Relaxed structures: Pb2SnS3

Biaxial strain was applied to Pb2SnS3 in the (001) plane. Positive strain is tensile. The atoms and the rest of the lattice relaxed, so that the only stress is the imposed one.

Pb2SnS3 (Pmmn), relaxed in HSE06 (VASP):
{"group": "Pmmn", "origin": 2, "cell": {"a": 4.182, "b": 12.534, "c": 6.123}, "sites": [["Pb", "4e", 0.25, 0.5817, 0.2323], ["S", "2a", 0.25, 0.25, 0.807], ["S", "4e", 0.25, 0.5857, 0.778], ["Sn", "2a", 0.25, 0.25, 0.2288]]}

Pb2SnS3 (Pmmn), relaxed in r2SCAN (VASP):
{"group": "Pmmn", "origin": 2, "cell": {"a": 4.187, "b": 12.547, "c": 6.067}, "sites": [["Pb", "4e", 0.25, 0.5817, 0.239], ["S", "2a", 0.25, 0.25, 0.8064], ["S", "4e", 0.25, 0.5856, 0.7701], ["Sn", "2a", 0.25, 0.25, 0.2343]]}

Pb2SnS3 (Pmmn), relaxed in rMS-RPBEl (VASP):
{"group": "Pmmn", "origin": 2, "cell": {"a": 4.209, "b": 12.641, "c": 6.131}, "sites": [["Pb", "4e", 0.25, 0.5814, 0.2332], ["S", "2a", 0.25, 0.25, 0.795], ["S", "4e", 0.25, 0.5863, 0.773], ["Sn", "2a", 0.25, 0.25, 0.224]]}

Pb2SnS3 (Pmmn), relaxed in LDA (SIESTA):
{"group": "Pmmn", "origin": 2, "cell": {"a": 4.111, "b": 12.355, "c": 5.844}, "sites": [["Pb", "4e", 0.25, 0.5822, 0.2501], ["S", "2a", 0.25, 0.25, 0.7583], ["S", "4e", 0.25, 0.5889, 0.7527], ["Sn", "2a", 0.25, 0.25, 0.2473]]}

Pb2SnS3 (Pmmn), -1% biaxial strain in the (001) plane, relaxed in HSE06 (VASP):
{"group": "Pmmn", "origin": 2, "cell": {"a": 4.14, "b": 12.41, "c": 6.128}, "sites": [["Pb", "4e", 0.25, 0.5818, 0.2341], ["S", "2a", 0.25, 0.25, 0.8098], ["S", "4e", 0.25, 0.5859, 0.7773], ["Sn", "2a", 0.25, 0.25, 0.2325]]}

Pb2SnS3 (Pmmn), -1% biaxial strain in the (001) plane, relaxed in PBEsol (VASP):
{"group": "Pmmn", "origin": 2, "cell": {"a": 4.086, "b": 12.266, "c": 5.888}, "sites": [["Pb", "4e", 0.25, 0.582, 0.2494], ["S", "2a", 0.25, 0.25, 0.771], ["S", "4e", 0.25, 0.5887, 0.7547], ["Sn", "2a", 0.25, 0.25, 0.2415]]}

Pb2SnS3 (Pmmn), -1% biaxial strain in the (001) plane, relaxed in r2SCAN (VASP):
{"group": "Pmmn", "origin": 2, "cell": {"a": 4.145, "b": 12.421, "c": 6.087}, "sites": [["Pb", "4e", 0.25, 0.582, 0.2398], ["S", "2a", 0.25, 0.25, 0.8118], ["S", "4e", 0.25, 0.5857, 0.7712], ["Sn", "2a", 0.25, 0.25, 0.2383]]}

Pb2SnS3 (Pmmn), -1% biaxial strain in the (001) plane, relaxed in rMS-RPBEl (VASP):
{"group": "Pmmn", "origin": 2, "cell": {"a": 4.167, "b": 12.515, "c": 6.12}, "sites": [["Pb", "4e", 0.25, 0.5819, 0.2335], ["S", "2a", 0.25, 0.25, 0.8053], ["S", "4e", 0.25, 0.5863, 0.7682], ["Sn", "2a", 0.25, 0.25, 0.2374]]}

Pb2SnS3 (Pmmn), -1% biaxial strain in the (001) plane, relaxed in LDA (SIESTA):
{"group": "Pmmn", "origin": 2, "cell": {"a": 4.07, "b": 12.232, "c": 5.849}, "sites": [["Pb", "4e", 0.25, 0.5821, 0.2505], ["S", "2a", 0.25, 0.25, 0.7623], ["S", "4e", 0.25, 0.5889, 0.7527], ["Sn", "2a", 0.25, 0.25, 0.2461]]}

Pb2SnS3 (Pmmn), -0.5% biaxial strain in the (001) plane, relaxed in HSE06 (VASP):
{"group": "Pmmn", "origin": 2, "cell": {"a": 4.161, "b": 12.472, "c": 6.12}, "sites": [["Pb", "4e", 0.25, 0.5817, 0.2335], ["S", "2a", 0.25, 0.25, 0.8078], ["S", "4e", 0.25, 0.5858, 0.7772], ["Sn", "2a", 0.25, 0.25, 0.2307]]}

Pb2SnS3 (Pmmn), -0.5% biaxial strain in the (001) plane, relaxed in PBEsol (VASP):
{"group": "Pmmn", "origin": 2, "cell": {"a": 4.106, "b": 12.328, "c": 5.885}, "sites": [["Pb", "4e", 0.25, 0.5821, 0.2492], ["S", "2a", 0.25, 0.25, 0.7713], ["S", "4e", 0.25, 0.5886, 0.7549], ["Sn", "2a", 0.25, 0.25, 0.2406]]}

Pb2SnS3 (Pmmn), -0.5% biaxial strain in the (001) plane, relaxed in r2SCAN (VASP):
{"group": "Pmmn", "origin": 2, "cell": {"a": 4.166, "b": 12.483, "c": 6.075}, "sites": [["Pb", "4e", 0.25, 0.5818, 0.2395], ["S", "2a", 0.25, 0.25, 0.8085], ["S", "4e", 0.25, 0.5857, 0.7704], ["Sn", "2a", 0.25, 0.25, 0.2362]]}

Pb2SnS3 (Pmmn), -0.5% biaxial strain in the (001) plane, relaxed in rMS-RPBEl (VASP):
{"group": "Pmmn", "origin": 2, "cell": {"a": 4.188, "b": 12.578, "c": 6.131}, "sites": [["Pb", "4e", 0.25, 0.5814, 0.2343], ["S", "2a", 0.25, 0.25, 0.795], ["S", "4e", 0.25, 0.5865, 0.7726], ["Sn", "2a", 0.25, 0.25, 0.2248]]}

Pb2SnS3 (Pmmn), -0.5% biaxial strain in the (001) plane, relaxed in LDA (SIESTA):
{"group": "Pmmn", "origin": 2, "cell": {"a": 4.091, "b": 12.294, "c": 5.846}, "sites": [["Pb", "4e", 0.25, 0.5821, 0.2503], ["S", "2a", 0.25, 0.25, 0.7624], ["S", "4e", 0.25, 0.5889, 0.7529], ["Sn", "2a", 0.25, 0.25, 0.2458]]}

Pb2SnS3 (Pmmn), +0.5% biaxial strain in the (001) plane, relaxed in HSE06 (VASP):
{"group": "Pmmn", "origin": 2, "cell": {"a": 4.203, "b": 12.598, "c": 6.119}, "sites": [["Pb", "4e", 0.25, 0.5816, 0.2315], ["S", "2a", 0.25, 0.25, 0.8065], ["S", "4e", 0.25, 0.5855, 0.778], ["Sn", "2a", 0.25, 0.25, 0.2278]]}

Pb2SnS3 (Pmmn), +0.5% biaxial strain in the (001) plane, relaxed in PBEsol (VASP):
{"group": "Pmmn", "origin": 2, "cell": {"a": 4.147, "b": 12.452, "c": 5.878}, "sites": [["Pb", "4e", 0.25, 0.5821, 0.2485], ["S", "2a", 0.25, 0.25, 0.7721], ["S", "4e", 0.25, 0.5883, 0.7552], ["Sn", "2a", 0.25, 0.25, 0.2388]]}

Pb2SnS3 (Pmmn), +0.5% biaxial strain in the (001) plane, relaxed in r2SCAN (VASP):
{"group": "Pmmn", "origin": 2, "cell": {"a": 4.207, "b": 12.609, "c": 6.06}, "sites": [["Pb", "4e", 0.25, 0.5816, 0.2385], ["S", "2a", 0.25, 0.25, 0.8049], ["S", "4e", 0.25, 0.5854, 0.7699], ["Sn", "2a", 0.25, 0.25, 0.2328]]}

Pb2SnS3 (Pmmn), +0.5% biaxial strain in the (001) plane, relaxed in rMS-RPBEl (VASP):
{"group": "Pmmn", "origin": 2, "cell": {"a": 4.23, "b": 12.704, "c": 6.129}, "sites": [["Pb", "4e", 0.25, 0.5815, 0.2323], ["S", "2a", 0.25, 0.25, 0.7953], ["S", "4e", 0.25, 0.5861, 0.7728], ["Sn", "2a", 0.25, 0.25, 0.2241]]}

Pb2SnS3 (Pmmn), +0.5% biaxial strain in the (001) plane, relaxed in LDA (SIESTA):
{"group": "Pmmn", "origin": 2, "cell": {"a": 4.132, "b": 12.418, "c": 5.841}, "sites": [["Pb", "4e", 0.25, 0.5823, 0.2502], ["S", "2a", 0.25, 0.25, 0.7593], ["S", "4e", 0.25, 0.5889, 0.7529], ["Sn", "2a", 0.25, 0.25, 0.2466]]}

Pb2SnS3 (Pmmn), +1% biaxial strain in the (001) plane, relaxed in HSE06 (VASP) (doubtful: two programs disagree under PBEsol):
{"group": "Pmmn", "origin": 2, "cell": {"a": 4.224, "b": 12.66, "c": 6.122}, "sites": [["Pb", "4e", 0.25, 0.5815, 0.2306], ["S", "2a", 0.25, 0.25, 0.8054], ["S", "4e", 0.25, 0.5854, 0.7787], ["Sn", "2a", 0.25, 0.25, 0.2258]]}

Pb2SnS3 (Pmmn), +1% biaxial strain in the (001) plane, relaxed in PBEsol (VASP) (doubtful: two programs disagree under PBEsol):
{"group": "Pmmn", "origin": 2, "cell": {"a": 4.168, "b": 12.514, "c": 5.874}, "sites": [["Pb", "4e", 0.25, 0.5821, 0.2481], ["S", "2a", 0.25, 0.25, 0.7722], ["S", "4e", 0.25, 0.5882, 0.7554], ["Sn", "2a", 0.25, 0.25, 0.2378]]}

Pb2SnS3 (Pmmn), +1% biaxial strain in the (001) plane, relaxed in r2SCAN (VASP) (doubtful: two programs disagree under PBEsol):
{"group": "Pmmn", "origin": 2, "cell": {"a": 4.228, "b": 12.672, "c": 6.055}, "sites": [["Pb", "4e", 0.25, 0.5815, 0.2379], ["S", "2a", 0.25, 0.25, 0.8037], ["S", "4e", 0.25, 0.5853, 0.77], ["Sn", "2a", 0.25, 0.25, 0.2313]]}

Pb2SnS3 (Pmmn), +1% biaxial strain in the (001) plane, relaxed in rMS-RPBEl (VASP):
{"group": "Pmmn", "origin": 2, "cell": {"a": 4.251, "b": 12.767, "c": 6.135}, "sites": [["Pb", "4e", 0.25, 0.5814, 0.2309], ["S", "2a", 0.25, 0.25, 0.7962], ["S", "4e", 0.25, 0.586, 0.7737], ["Sn", "2a", 0.25, 0.25, 0.2232]]}

Pb2SnS3 (Pmmn), +1% biaxial strain in the (001) plane, relaxed in LDA (SIESTA):
{"group": "Pmmn", "origin": 2, "cell": {"a": 4.153, "b": 12.479, "c": 5.838}, "sites": [["Pb", "4e", 0.25, 0.5823, 0.2501], ["S", "2a", 0.25, 0.25, 0.7604], ["S", "4e", 0.25, 0.5888, 0.7531], ["Sn", "2a", 0.25, 0.25, 0.2459]]}

Pb2SnS3 (Pmmn), +1% biaxial strain in the (001) plane, other dimensions held, relaxed in HSE06 (VASP):
{"group": "Pmmn", "origin": 2, "cell": {"a": 4.224, "b": 12.66, "c": 6.128}, "sites": [["Pb", "4e", 0.25, 0.5814, 0.2302], ["S", "2a", 0.25, 0.25, 0.8057], ["S", "4e", 0.25, 0.5854, 0.7792], ["Sn", "2a", 0.25, 0.25, 0.2256]]}

Pb2SnS3 (Pmmn), +1% biaxial strain in the (001) plane, other dimensions held, relaxed in PBEsol (VASP):
{"group": "Pmmn", "origin": 2, "cell": {"a": 4.168, "b": 12.514, "c": 5.881}, "sites": [["Pb", "4e", 0.25, 0.5821, 0.2481], ["S", "2a", 0.25, 0.25, 0.773], ["S", "4e", 0.25, 0.5881, 0.7556], ["Sn", "2a", 0.25, 0.25, 0.2376]]}

Pb2SnS3 (Pmmn), +1% biaxial strain in the (001) plane, other dimensions held, relaxed in r2SCAN (VASP):
{"group": "Pmmn", "origin": 2, "cell": {"a": 4.228, "b": 12.672, "c": 6.066}, "sites": [["Pb", "4e", 0.25, 0.5815, 0.2373], ["S", "2a", 0.25, 0.25, 0.8043], ["S", "4e", 0.25, 0.5852, 0.7709], ["Sn", "2a", 0.25, 0.25, 0.2308]]}

Pb2SnS3 (Pmmn), +1% biaxial strain in the (001) plane, other dimensions held, relaxed in rMS-RPBEl (VASP):
{"group": "Pmmn", "origin": 2, "cell": {"a": 4.251, "b": 12.767, "c": 6.129}, "sites": [["Pb", "4e", 0.25, 0.5814, 0.2312], ["S", "2a", 0.25, 0.25, 0.7959], ["S", "4e", 0.25, 0.586, 0.7733], ["Sn", "2a", 0.25, 0.25, 0.2236]]}

Pb2SnS3 (Pmmn), +1% biaxial strain in the (001) plane, other dimensions held, relaxed in LDA (SIESTA):
{"group": "Pmmn", "origin": 2, "cell": {"a": 4.153, "b": 12.479, "c": 5.844}, "sites": [["Pb", "4e", 0.25, 0.5823, 0.25], ["S", "2a", 0.25, 0.25, 0.7613], ["S", "4e", 0.25, 0.5887, 0.7532], ["Sn", "2a", 0.25, 0.25, 0.2455]]}
